Cubic PdAgZnTl from first principles

PdAgZnTl was built from PdAgZnIn (F-43m) by replacing In by Tl.

Structure relaxed by r2SCAN in our DFT code. Relaxed separately: the hybrid HSE06 (our DFT code), PBEsol (our DFT code) and the machine-learned potential PET-OMat-S.

Computing times, on virtual CPUs of a shared Intel Xeon server
Method | k-points | One run
r2SCAN (our DFT code) | 11×11×11 | 73 s on 1 CPU
r2SCAN (GPAW) | 11×11×11 | not given
PBEsol (our DFT code) | 11×11×11 | 83 s on 1 CPU
mBEEF (VASP) | 11×11×11 | not given
r2SCAN+SOC (our DFT code) | 11×11×11 | 2.7 min on 1 CPU
HSE06 (our DFT code) | 9×9×9 | 60 s on 6 CPUs
PET-OMat-S | n/a | under 1 s on 1 CPU
One run is the wall time to compute the 4-atom cell from scratch, at fixed geometry with those k-points, plus any analysis of its bands, orbitals and charges, which differs between methods.

A machine-learned potential finds that this structure, once disturbed, distorts and gains at least 35 meV per atom. The Fermi velocity is from interpolated bands, which at times puts it 10 to 20% too low. HSE06 tends to make a metal's bands too wide and its moments too large, so a GGA is often nearer to measurement. The density of states is a broadened average over interpolated bands, and can be 20% or more from the value at the Fermi level itself.

The crystal is cubic (F-43m). Its primitive cell in fractional coordinates:
a, b, c = 4.621, 4.621, 4.621 Å; α, β, γ = 60°, 60°, 60°
Zn 0.75 0.75 0.75
Pd 0 0 0
Ag 0.5 0.5 0.5
Tl 0.25 0.25 0.25

Property | Method and value
Formation energy (eV/atom) | r2SCAN gives −0.042, HSE06 gives −0.159, PBEsol gives −0.059, PET-OMat-S gives −0.054
Volume per atom (Å³) | r2SCAN gives 17.44, HSE06 gives 17.63, PBEsol gives 16.97, PET-OMat-S gives 18.15
Bulk modulus (GPa) | r2SCAN gives 99, HSE06 gives 92, PBEsol gives 111, PET-OMat-S gives 83
Density of states at E_F (states/eV per atom) | r2SCAN gives 0.34, HSE06 gives 0.27, PBEsol gives 0.35
Shear modulus (GPa) | r2SCAN gives 5, HSE06 gives 10, PBEsol gives 7, PET-OMat-S gives 4
Highest phonon at Γ (cm⁻¹) | HSE06 gives 125, PBEsol gives 134, PET-OMat-S gives 119
Mean Fermi velocity (10⁵ m/s) | r2SCAN gives 9.9, HSE06 gives 12.6, PBEsol gives 9.5

It has no band gap in r2SCAN. It has none in HSE06 either.

At 0 K, PBEsol finds no imaginary vibration at the zone centre, though PET-OMat-S finds it unstable, with imaginary vibration in a supercell of 32 atoms (down to 29i cm⁻¹).